Relaxed structures: Zr3S4Se2

In Zr3S4Se2, one Se atom in 14 was replaced by P, Br or Te. All runs used one cell of 63 atoms, in which the atoms and the lattice relaxed.

Zr3S4Se2 (P-3m1), relaxed in r2SCAN+rVV10:
{"group": "P-3m1", "cell": {"a": 3.712, "c": 17.923}, "sites": [["S", "2d", "1/3", "2/3", 0.0795], ["S", "2d", "1/3", "2/3", 0.4168], ["Se", "2d", "1/3", "2/3", 0.752], ["Zr", "1a", 0, 0, 0], ["Zr", "2c", 0, 0, 0.3387]]}

P substituting for Se in Zr3S4Se2 (P-3m1), 1 in 14, relaxed in r2SCAN+D3(BJ):
{"group": "P3", "cell": {"a": 9.802, "c": 17.776}, "sites": [["P", "1a", 0, 0, 0.7472], ["S", "1a", 0, 0, 0.0798], ["S", "1a", 0, 0, 0.4176], ["S", "1b", "1/3", "2/3", 0.583], ["S", "1b", "1/3", "2/3", 0.9193], ["S", "3d", 0.0474, 0.2374, 0.919], ["S", "3d", 0.048, 0.2405, 0.5827], ["S", "3d", 0.1429, 0.7143, 0.4176], ["S", "3d", 0.1429, 0.7142, 0.0795], ["S", "3d", 0.4282, 0.1425, 0.0797], ["S", "3d", 0.4286, 0.1428, 0.4176], ["S", "3d", 0.4748, 0.3799, 0.5831], ["S", "3d", 0.4764, 0.3809, 0.9195], ["Se", "1b", "1/3", "2/3", 0.2475], ["Se", "3d", 0.0476, 0.2381, 0.2476], ["Se", "3d", 0.144, 0.7154, 0.7536], ["Se", "3d", 0.4297, 0.1426, 0.7533], ["Se", "3d", 0.4762, 0.3809, 0.2476], ["Zr", "1c", "2/3", "1/3", 0.3391], ["Zr", "1c", "2/3", "1/3", 0.6601], ["Zr", "1c", "2/3", "1/3", 0.9997], ["Zr", "3d", 0.094, 0.4775, 0.6615], ["Zr", "3d", 0.0951, 0.476, 0.9992], ["Zr", "3d", 0.0952, 0.4762, 0.3391], ["Zr", "3d", 0.2312, 0.1851, 0.6634], ["Zr", "3d", 0.2379, 0.1904, 0.9994], ["Zr", "3d", 0.2381, 0.1904, 0.3391]]}

P substituting for Se in Zr3S4Se2 (P-3m1), 1 in 14, relaxed in rVV10:
{"group": "P3", "cell": {"a": 9.89, "c": 17.76}, "sites": [["P", "1c", "2/3", "1/3", 0.2514], ["S", "1a", 0, 0, 0.0817], ["S", "1a", 0, 0, 0.4182], ["S", "1c", "2/3", "1/3", 0.5811], ["S", "1c", "2/3", "1/3", 0.919], ["S", "3d", 0.0949, 0.619, 0.9191], ["S", "3d", 0.0953, 0.6192, 0.5812], ["S", "3d", 0.1411, 0.4283, 0.4182], ["S", "3d", 0.1431, 0.4288, 0.0816], ["S", "3d", 0.238, 0.0476, 0.9193], ["S", "3d", 0.2381, 0.0477, 0.5812], ["S", "3d", 0.426, 0.2853, 0.4186], ["S", "3d", 0.4294, 0.2859, 0.082], ["Se", "1a", 0, 0, 0.7542], ["Se", "3d", 0.0966, 0.6207, 0.2451], ["Se", "3d", 0.1428, 0.4286, 0.7542], ["Se", "3d", 0.2379, 0.0486, 0.2448], ["Se", "3d", 0.4286, 0.2857, 0.7542], ["Zr", "1b", "1/3", "2/3", 0.0002], ["Zr", "1b", "1/3", "2/3", 0.3407], ["Zr", "1b", "1/3", "2/3", 0.6605], ["Zr", "3d", 0.0475, 0.8093, 0.0008], ["Zr", "3d", 0.0476, 0.8095, 0.6605], ["Zr", "3d", 0.0505, 0.8108, 0.3391], ["Zr", "3d", 0.4762, 0.0953, 0.6604], ["Zr", "3d", 0.4763, 0.0954, 0.0006], ["Zr", "3d", 0.4821, 0.103, 0.3366]]}

P substituting for Se in Zr3S4Se2 (P-3m1), 1 in 14, relaxed in r2SCAN+rVV10:
{"group": "P3", "cell": {"a": 9.812, "c": 17.83}, "sites": [["P", "1b", "1/3", "2/3", 0.2529], ["S", "1a", 0, 0, 0.0806], ["S", "1a", 0, 0, 0.4168], ["S", "1b", "1/3", "2/3", 0.5826], ["S", "1b", "1/3", "2/3", 0.9204], ["S", "3d", 0.0476, 0.8096, 0.9206], ["S", "3d", 0.0477, 0.8095, 0.5826], ["S", "3d", 0.1409, 0.4262, 0.4171], ["S", "3d", 0.1434, 0.4293, 0.0808], ["S", "3d", 0.4283, 0.2868, 0.4167], ["S", "3d", 0.4288, 0.2857, 0.0804], ["S", "3d", 0.4759, 0.0949, 0.9204], ["S", "3d", 0.4761, 0.0953, 0.5826], ["Se", "1a", 0, 0, 0.7523], ["Se", "3d", 0.0487, 0.8107, 0.2465], ["Se", "3d", 0.1429, 0.4286, 0.7523], ["Se", "3d", 0.4286, 0.2857, 0.7523], ["Se", "3d", 0.4759, 0.0963, 0.2468], ["Zr", "1c", "2/3", "1/3", 0.0003], ["Zr", "1c", "2/3", "1/3", 0.3398], ["Zr", "1c", "2/3", "1/3", 0.661], ["Zr", "3d", 0.0953, 0.619, 0.661], ["Zr", "3d", 0.0954, 0.6191, 0.0006], ["Zr", "3d", 0.1021, 0.6206, 0.3366], ["Zr", "3d", 0.2381, 0.0476, 0.661], ["Zr", "3d", 0.2382, 0.0475, 0.0008], ["Zr", "3d", 0.2394, 0.0502, 0.3385]]}

Br substituting for Se in Zr3S4Se2 (P-3m1), 1 in 14, relaxed in r2SCAN+D3(BJ):
{"group": "P3", "cell": {"a": 9.8, "c": 17.915}, "sites": [["Br", "1b", "1/3", "2/3", 0.2462], ["S", "1a", 0, 0, 0.0794], ["S", "1a", 0, 0, 0.4175], ["S", "1b", "1/3", "2/3", 0.5831], ["S", "1b", "1/3", "2/3", 0.9199], ["S", "3d", 0.0477, 0.8096, 0.92], ["S", "3d", 0.0477, 0.8095, 0.5831], ["S", "3d", 0.1428, 0.4285, 0.0792], ["S", "3d", 0.1451, 0.4314, 0.4166], ["S", "3d", 0.4286, 0.2858, 0.0793], ["S", "3d", 0.4296, 0.2837, 0.4186], ["S", "3d", 0.4762, 0.0953, 0.92], ["S", "3d", 0.4762, 0.0952, 0.5831], ["Se", "1a", 0, 0, 0.752], ["Se", "3d", 0.0463, 0.8074, 0.2479], ["Se", "3d", 0.1428, 0.4285, 0.7521], ["Se", "3d", 0.4285, 0.2857, 0.7521], ["Se", "3d", 0.4772, 0.0929, 0.2476], ["Zr", "1c", "2/3", "1/3", 0.3363], ["Zr", "1c", "2/3", "1/3", 0.6614], ["Zr", "1c", "2/3", "1/3", 0.9996], ["Zr", "3d", 0.0825, 0.6161, 0.3423], ["Zr", "3d", 0.0951, 0.6189, 0.9993], ["Zr", "3d", 0.0953, 0.6191, 0.6613], ["Zr", "3d", 0.2355, 0.0419, 0.3384], ["Zr", "3d", 0.2381, 0.0476, 0.6613], ["Zr", "3d", 0.2381, 0.0478, 0.9995]]}

Br substituting for Se in Zr3S4Se2 (P-3m1), 1 in 14, relaxed in rVV10:
{"group": "P3", "cell": {"a": 9.888, "c": 17.903}, "sites": [["Br", "1a", 0, 0, 0.7552], ["S", "1a", 0, 0, 0.0812], ["S", "1a", 0, 0, 0.418], ["S", "1b", "1/3", "2/3", 0.5813], ["S", "1b", "1/3", "2/3", 0.9195], ["S", "3d", 0.047, 0.2352, 0.5823], ["S", "3d", 0.0477, 0.2383, 0.9197], ["S", "3d", 0.1429, 0.7143, 0.4181], ["S", "3d", 0.1429, 0.7143, 0.0812], ["S", "3d", 0.4286, 0.1429, 0.4181], ["S", "3d", 0.4286, 0.1429, 0.0811], ["S", "3d", 0.4761, 0.3809, 0.9196], ["S", "3d", 0.4794, 0.3832, 0.5802], ["Se", "1b", "1/3", "2/3", 0.2463], ["Se", "3d", 0.0476, 0.2381, 0.2462], ["Se", "3d", 0.1408, 0.713, 0.7538], ["Se", "3d", 0.4262, 0.144, 0.7542], ["Se", "3d", 0.4762, 0.381, 0.2462], ["Zr", "1c", "2/3", "1/3", 0.0004], ["Zr", "1c", "2/3", "1/3", 0.339], ["Zr", "1c", "2/3", "1/3", 0.6635], ["Zr", "3d", 0.0953, 0.4764, 0.0005], ["Zr", "3d", 0.0953, 0.4762, 0.3391], ["Zr", "3d", 0.0982, 0.4728, 0.6612], ["Zr", "3d", 0.238, 0.1905, 0.3391], ["Zr", "3d", 0.2382, 0.1905, 0.0006], ["Zr", "3d", 0.2515, 0.2007, 0.6572]]}

Br substituting for Se in Zr3S4Se2 (P-3m1), 1 in 14, relaxed in r2SCAN+rVV10:
{"group": "P3", "cell": {"a": 9.809, "c": 17.965}, "sites": [["Br", "1b", "1/3", "2/3", 0.7537], ["S", "1b", "1/3", "2/3", 0.08], ["S", "1b", "1/3", "2/3", 0.4166], ["S", "1c", "2/3", "1/3", 0.5828], ["S", "1c", "2/3", "1/3", 0.9207], ["S", "3d", 0.0475, 0.238, 0.0799], ["S", "3d", 0.0477, 0.2381, 0.4167], ["S", "3d", 0.0952, 0.4762, 0.9209], ["S", "3d", 0.098, 0.4784, 0.5836], ["S", "3d", 0.2371, 0.1875, 0.5816], ["S", "3d", 0.2381, 0.1906, 0.9208], ["S", "3d", 0.4762, 0.381, 0.4167], ["S", "3d", 0.4763, 0.381, 0.0799], ["Se", "1c", "2/3", "1/3", 0.248], ["Se", "3d", 0.051, 0.2405, 0.7524], ["Se", "3d", 0.0952, 0.4762, 0.248], ["Se", "3d", 0.2382, 0.1905, 0.248], ["Se", "3d", 0.474, 0.3797, 0.752], ["Zr", "1a", 0, 0, 0.0004], ["Zr", "1a", 0, 0, 0.3385], ["Zr", "1a", 0, 0, 0.6638], ["Zr", "3d", 0.1331, 0.7172, 0.6578], ["Zr", "3d", 0.1428, 0.7144, 0.0007], ["Zr", "3d", 0.1429, 0.7142, 0.3386], ["Zr", "3d", 0.4286, 0.143, 0.0005], ["Zr", "3d", 0.4286, 0.1429, 0.3386], ["Zr", "3d", 0.4312, 0.1398, 0.6617]]}

Te substituting for Se in Zr3S4Se2 (P-3m1), 1 in 14, relaxed in r2SCAN+D3(BJ):
{"group": "P3", "cell": {"a": 9.824, "c": 17.952}, "sites": [["S", "1a", 0, 0, 0.081], ["S", "1a", 0, 0, 0.4162], ["S", "1c", "2/3", "1/3", 0.5818], ["S", "1c", "2/3", "1/3", 0.9218], ["S", "3d", 0.0948, 0.4753, 0.9218], ["S", "3d", 0.0953, 0.4786, 0.5813], ["S", "3d", 0.1429, 0.7143, 0.4163], ["S", "3d", 0.1432, 0.7136, 0.0804], ["S", "3d", 0.2371, 0.1895, 0.5821], ["S", "3d", 0.2381, 0.1905, 0.9228], ["S", "3d", 0.4285, 0.1429, 0.4163], ["S", "3d", 0.4292, 0.1433, 0.0807], ["Se", "1c", "2/3", "1/3", 0.2483], ["Se", "3d", 0.0952, 0.4762, 0.2482], ["Se", "3d", 0.1428, 0.7135, 0.7499], ["Se", "3d", 0.2382, 0.1905, 0.2482], ["Se", "3d", 0.4296, 0.1428, 0.7499], ["Te", "1a", 0, 0, 0.7638], ["Zr", "1b", "1/3", "2/3", 0.0004], ["Zr", "1b", "1/3", "2/3", 0.3386], ["Zr", "1b", "1/3", "2/3", 0.6601], ["Zr", "3d", 0.0476, 0.2381, 0.3386], ["Zr", "3d", 0.0478, 0.2385, 0.0022], ["Zr", "3d", 0.0481, 0.2412, 0.6577], ["Zr", "3d", 0.4762, 0.381, 0.3387], ["Zr", "3d", 0.4764, 0.3812, 0.0011], ["Zr", "3d", 0.4768, 0.3814, 0.6598]]}

Te substituting for Se in Zr3S4Se2 (P-3m1), 1 in 14, relaxed in rVV10:
{"group": "P3", "cell": {"a": 9.911, "c": 17.939}, "sites": [["S", "1a", 0, 0, 0.0823], ["S", "1a", 0, 0, 0.4174], ["S", "1b", "1/3", "2/3", 0.5807], ["S", "1b", "1/3", "2/3", 0.9206], ["S", "3d", 0.0476, 0.238, 0.9219], ["S", "3d", 0.0476, 0.2373, 0.5807], ["S", "3d", 0.1429, 0.7143, 0.4175], ["S", "3d", 0.1434, 0.714, 0.0818], ["S", "3d", 0.4285, 0.1429, 0.4175], ["S", "3d", 0.4297, 0.1432, 0.0815], ["S", "3d", 0.4752, 0.3804, 0.9207], ["S", "3d", 0.4789, 0.3835, 0.5801], ["Se", "1b", "1/3", "2/3", 0.2466], ["Se", "3d", 0.0476, 0.2382, 0.2465], ["Se", "3d", 0.1426, 0.7133, 0.7517], ["Se", "3d", 0.429, 0.1427, 0.7516], ["Se", "3d", 0.4762, 0.381, 0.2465], ["Te", "1a", 0, 0, 0.765], ["Zr", "1c", "2/3", "1/3", 0.0003], ["Zr", "1c", "2/3", "1/3", 0.3391], ["Zr", "1c", "2/3", "1/3", 0.6601], ["Zr", "3d", 0.0952, 0.4764, 0.001], ["Zr", "3d", 0.0952, 0.4762, 0.3391], ["Zr", "3d", 0.0954, 0.4772, 0.6596], ["Zr", "3d", 0.2381, 0.1905, 0.339], ["Zr", "3d", 0.2386, 0.1908, 0.0024], ["Zr", "3d", 0.2412, 0.1932, 0.6568]]}

Te substituting for Se in Zr3S4Se2 (P-3m1), 1 in 14, relaxed in r2SCAN+rVV10:
{"group": "P3", "cell": {"a": 9.833, "c": 18.004}, "sites": [["S", "1a", 0, 0, 0.584], ["S", "1a", 0, 0, 0.9191], ["S", "1b", "1/3", "2/3", 0.078], ["S", "1b", "1/3", "2/3", 0.4181], ["S", "3d", 0.0476, 0.8105, 0.4178], ["S", "3d", 0.0476, 0.8095, 0.077], ["S", "3d", 0.1429, 0.4285, 0.5839], ["S", "3d", 0.1432, 0.4291, 0.9194], ["S", "3d", 0.4285, 0.2857, 0.5839], ["S", "3d", 0.4295, 0.2864, 0.9196], ["S", "3d", 0.4753, 0.0948, 0.078], ["S", "3d", 0.4786, 0.0952, 0.4186], ["Se", "1b", "1/3", "2/3", 0.7517], ["Se", "3d", 0.0476, 0.8095, 0.7517], ["Se", "3d", 0.1429, 0.4297, 0.2502], ["Se", "3d", 0.4293, 0.2865, 0.2503], ["Se", "3d", 0.4762, 0.0953, 0.7517], ["Te", "1a", 0, 0, 0.2363], ["Zr", "1c", "2/3", "1/3", 0.3398], ["Zr", "1c", "2/3", "1/3", 0.6615], ["Zr", "1c", "2/3", "1/3", 0.9995], ["Zr", "3d", 0.0952, 0.6188, 0.9988], ["Zr", "3d", 0.0952, 0.619, 0.6614], ["Zr", "3d", 0.0954, 0.6186, 0.3401], ["Zr", "3d", 0.2381, 0.0476, 0.6615], ["Zr", "3d", 0.2385, 0.0478, 0.9978], ["Zr", "3d", 0.2412, 0.0481, 0.3423]]}
